Relaxed structures from a DFT study of GaN (P63mc) with Ge on 2.78% of the Ga sites (1.2×10²¹ cm⁻³); periodic array of neutral dopants, at the undoped r2SCAN lattice

They can include metastable forms, forms that only their symmetry keeps from distorting, and reference structures, such as a clean host or a free molecule. Many lattices were held, and may come from another functional.

A doped cell (35 Ga, 1 Ge and 36 N atoms), relaxed in r2SCAN on the undoped crystal's lattice:
72
Lattice="4.7758 -8.2719 0 -4.7758 -8.2719 0 0 0 -10.3689" pbc="T T T"
Ga 0 -3.677 -10.367
N 0 -14.706 -8.421
N 1.589 -11.95 -8.411
N -1.589 -11.95 -8.411
N -3.184 -9.188 -8.411
N 0 -9.191 -8.417
N 3.184 -9.188 -8.411
N -1.595 -6.435 -8.411
N 1.595 -6.436 -8.411
N 0 -3.676 -8.414
Ga 0 -12.87 -7.797
Ga -1.589 -10.109 -7.782
Ga 1.589 -10.109 -7.782
Ga -3.186 -7.352 -7.798
Ga 0 -7.356 -7.782
Ga 3.186 -7.352 -7.798
Ga -1.59 -4.595 -7.781
Ga 1.59 -4.595 -7.781
Ga 0 -1.84 -7.781
N 0 -12.922 -5.806
N -1.59 -10.109 -5.825
N 1.589 -10.109 -5.825
N 0 -7.355 -5.825
N -3.231 -7.326 -5.806
N 3.231 -7.326 -5.806
N -1.592 -4.595 -5.826
N 1.592 -4.595 -5.826
N 0 -1.838 -5.826
Ge 0 -14.706 -5.184
Ga -1.609 -11.943 -5.177
Ga 1.609 -11.943 -5.177
Ga -3.188 -9.209 -5.177
Ga 0 -9.191 -5.176
Ga 3.188 -9.209 -5.177
Ga -1.579 -6.422 -5.177
Ga 1.579 -6.421 -5.177
Ga 0 -3.676 -5.182
N 0 -14.706 -3.29
N -1.594 -11.949 -3.232
N 1.594 -11.949 -3.232
N -3.185 -9.192 -3.232
N 0 -9.191 -3.227
N 3.185 -9.192 -3.232
N -1.591 -6.432 -3.232
N 1.592 -6.432 -3.232
N 0 -3.676 -3.231
Ga 0 -12.848 -2.591
Ga -1.59 -10.109 -2.586
Ga 1.59 -10.109 -2.586
Ga -3.167 -7.362 -2.592
Ga 0 -7.354 -2.586
Ga 3.167 -7.362 -2.591
Ga -1.589 -4.594 -2.584
Ga 1.589 -4.594 -2.584
Ga 0 -1.841 -2.584
N 0 -12.872 -0.647
N -1.592 -10.111 -0.636
N 1.593 -10.111 -0.637
N -3.187 -7.351 -0.648
N 0 -7.352 -0.636
N 3.187 -7.351 -0.647
N -1.592 -4.596 -0.635
N 1.592 -4.596 -0.635
N 0 -1.838 -0.635
Ga 0 -14.706 -0.008
Ga -1.593 -11.949 -0.001
Ga 1.593 -11.949 -0.001
Ga -3.185 -9.192 -0.001
Ga 0 -9.191 0
Ga 3.184 -9.192 -0.001
Ga -1.592 -6.433 -0.001
Ga 1.592 -6.433 -0.001
